Relaxed structures: MgCdZn4S2Se4

In MgCdZn4S2Se4, every Zn atom was replaced by Mn or Hg. Each began in the structure of MgCdZn4S2Se4, and the atoms and the lattice relaxed within its symmetry.

MgCdZn4S2Se4 (P1), relaxed in PBEsol:
12
Lattice="-2.4115 3.9762 5.145 -2.4113 -3.9761 5.1451 6.6482 -1.9883 0.0079" pbc="T T T"
Cd 0.04 0.001 0.069
Zn 3.524 0.006 1.724
S 1.274 0.002 2.269
Zn 0.678 -1.991 3.377
Se -1.738 -1.94 3.719
Se -1.742 1.939 3.725
Mg -2.367 -0.001 5.245
Se 1.727 -1.99 5.584
Se 1.677 1.99 5.582
Zn 1.105 -0.006 6.865
S -1.162 -0.002 7.384
Zn -1.745 -1.985 8.512

MgCdMn4S2Se4 (P1), spin-polarized, not the ground state, relaxed in r2SCAN:
12
Lattice="-2.4879 4.1474 5.2837 -2.4878 -4.1479 5.2841 6.8608 -2.0739 0.0092" pbc="T T T"
Cd 0.036 0.002 0.059
Mn 3.659 0.009 1.784
S 1.284 0.001 2.288
Mn 0.693 -2.08 3.447
Se -1.819 -2.019 3.907
Se -1.824 2.018 3.916
Mg -2.448 -0.002 5.367
Se 1.857 -2.076 5.73
Se 1.782 2.075 5.729
Mn 1.155 -0.009 7.063
S -1.243 -0.001 7.513
Mn -1.811 -2.068 8.714

MgCdHg4S2Se4 (P1), relaxed in r2SCAN:
12
Lattice="-2.58 4.2852 5.4556 -2.5803 -4.2855 5.4557 7.0913 -2.1424 -0.0019" pbc="T T T"
Cd 0.055 0.002 0.046
Hg 3.796 0.007 1.838
S 1.279 0.001 2.272
Hg 0.671 -2.151 3.574
Se -1.945 -2.095 4.136
Se -1.948 2.092 4.152
Mg -2.522 -0.004 5.529
Se 2.005 -2.149 5.892
Se 1.94 2.149 5.885
Hg 1.206 -0.006 7.273
S -1.336 0 7.674
Hg -1.927 -2.132 9.005

MgCdMn4S2Se4 (P1), held on the lattice of MgCdZn4S2Se4, spin-polarized, relaxed in PBEsol:
12
Lattice="-2.4115 3.9761 5.145 -2.4113 -3.9761 5.1451 6.6481 -1.9882 0.0079" pbc="T T T"
Cd 0.032 0.004 0.066
Mn 3.529 0.012 1.743
S 1.241 0.001 2.236
Mn 0.684 -1.995 3.356
Se -1.743 -1.933 3.768
Se -1.754 1.933 3.775
Mg -2.371 -0.003 5.248
Se 1.777 -1.989 5.572
Se 1.708 1.989 5.576
Mn 1.11 -0.012 6.888
S -1.194 -0.001 7.341
Mn -1.747 -1.982 8.487

MgCdMn4S2Se4 (P1), held on the lattice of MgCdZn4S2Se4, spin-polarized, relaxed in r2SCAN:
12
Lattice="-2.4226 4.0041 5.1692 -2.4224 -4.004 5.1692 6.6855 -2.0022 0.0111" pbc="T T T"
Cd 0.029 0.003 0.073
Mn 3.565 0.016 1.755
S 1.251 0.001 2.241
Mn 0.681 -2.014 3.378
Se -1.765 -1.944 3.812
Se -1.776 1.943 3.824
Mg -2.381 -0.004 5.256
Se 1.822 -2.003 5.594
Se 1.729 2.004 5.599
Mn 1.128 -0.015 6.92
S -1.211 -0.001 7.341
Mn -1.765 -1.99 8.528
